Relaxed structures: SrTe

A uniaxial stress strained SrTe along [001]. Positive strain is tensile. The atoms and the rest of the lattice relaxed, so that the only stress is the imposed one.

SrTe (Fm-3m), relaxed in PBEsol (VASP):
{"group": "Fm-3m", "cell": {"a": 6.614}, "sites": [["Sr", "4a", 0, 0, 0], ["Te", "4b", 0, 0, 0.5]]}

SrTe (Fm-3m), relaxed in PW91 (GPAW):
{"group": "Fm-3m", "cell": {"a": 6.713}, "sites": [["Sr", "4a", 0, 0, 0], ["Te", "4b", 0, 0, 0.5]]}

SrTe (Fm-3m), -1% uniaxial strain along [001], relaxed in PBEsol (VASP):
{"group": "I4/mmm", "cell": {"a": 4.682, "c": 6.548}, "sites": [["Sr", "2a", 0, 0, 0], ["Te", "2b", 0, 0, 0.5]]}

SrTe (Fm-3m), -1% uniaxial strain along [001], relaxed in PW91 (GPAW):
{"group": "I4/mmm", "cell": {"a": 4.753, "c": 6.646}, "sites": [["Sr", "2a", 0, 0, 0], ["Te", "2b", 0, 0, 0.5]]}

SrTe (Fm-3m), -2% uniaxial strain along [001], relaxed in PBEsol (VASP):
{"group": "I4/mmm", "cell": {"a": 4.687, "c": 6.482}, "sites": [["Sr", "2a", 0, 0, 0], ["Te", "2b", 0, 0, 0.5]]}

SrTe (Fm-3m), -2% uniaxial strain along [001], relaxed in PW91 (GPAW):
{"group": "I4/mmm", "cell": {"a": 4.759, "c": 6.579}, "sites": [["Sr", "2a", 0, 0, 0], ["Te", "2b", 0, 0, 0.5]]}

SrTe (Fm-3m), -3% uniaxial strain along [001], relaxed in PBEsol (VASP):
{"group": "I4/mmm", "cell": {"a": 4.692, "c": 6.416}, "sites": [["Sr", "2a", 0, 0, 0], ["Te", "2b", 0, 0, 0.5]]}

SrTe (Fm-3m), -3% uniaxial strain along [001], relaxed in PW91 (GPAW):
{"group": "I4/mmm", "cell": {"a": 4.766, "c": 6.512}, "sites": [["Sr", "2a", 0, 0, 0], ["Te", "2b", 0, 0, 0.5]]}

SrTe (Fm-3m), -3% uniaxial strain along [001], other dimensions held, relaxed in PBEsol (VASP):
{"group": "I4/mmm", "cell": {"a": 4.677, "c": 6.416}, "sites": [["Sr", "2a", 0, 0, 0], ["Te", "2b", 0, 0, 0.5]]}

SrTe (Fm-3m), -3% uniaxial strain along [001], other dimensions held, relaxed in PW91 (GPAW):
{"group": "I4/mmm", "cell": {"a": 4.747, "c": 6.512}, "sites": [["Sr", "2a", 0, 0, 0], ["Te", "2b", 0, 0, 0.5]]}
